Crystal record: Cs2AuAsI6 (P4/mmm)

Cs2AuAsI6 was modelled from Cs2AuSbI6 (P4/mmm; itself made from CsPbCl3 by substitution) by replacing Sb by As.

The geometry is from r2SCAN (our DFT code, 500 eV cutoff) under symmetry constraints. Values from PBEsol (VASP) and the machine-learned potential MACE-MPA-0 follow a separate relaxation.

Computing times, on virtual CPUs of a shared Intel Xeon (Granite Rapids) server
Method | k-points | One run
r2SCAN (our DFT code) | 5×5×3 | 2.7 min on 1 CPU
r2SCAN (VASP) | 5×5×3 | not given
PBEsol (VASP) | 5×5×3 | not given
MACE-MPA-0 | n/a | under 1 s on 1 CPU
One run is the wall time to compute the 10-atom cell from scratch, at fixed geometry with those k-points, plus any analysis of its bands, orbitals and charges, which differs between methods.

A machine-learned potential finds that this structure, once disturbed, distorts and gains at least 35 meV per atom. The formation energy's elemental references include the I2 molecule. The density of states is a broadened average over interpolated bands, and can be 20% or more from the value at the Fermi level itself.

The crystal is tetragonal (P4/mmm). Its primitive cell in extended XYZ format, in Å:
10
Lattice="5.7435 0 0 0 5.7435 0 0 0 12.2924" pbc="T T T"
As 2.872 2.872 6.146
I 2.872 2.872 9.023
I 0 2.872 0
I 2.872 0 0
I 2.872 2.872 3.269
I 0 2.872 6.146
I 2.872 0 6.146
Cs 0 0 9.435
Cs 0 0 2.858
Au 2.872 2.872 0

Property | r2SCAN | PBEsol | MACE-MPA-0
Formation energy (eV/atom) | −0.928 | −0.878 | −0.859
Volume per atom (Å³) | 40.55 | 38.26 | 42.80
Bulk modulus (GPa) | n/a | n/a | 16
Density of states at E_F (states/eV per atom) | 0.26 | 0.28 | n/a

It has no band gap in r2SCAN, and the states at the Fermi level are mainly As p and I p.

At 0 K, MACE-MPA-0 finds it unstable, with imaginary vibration at the zone centre (down to 49i cm⁻¹).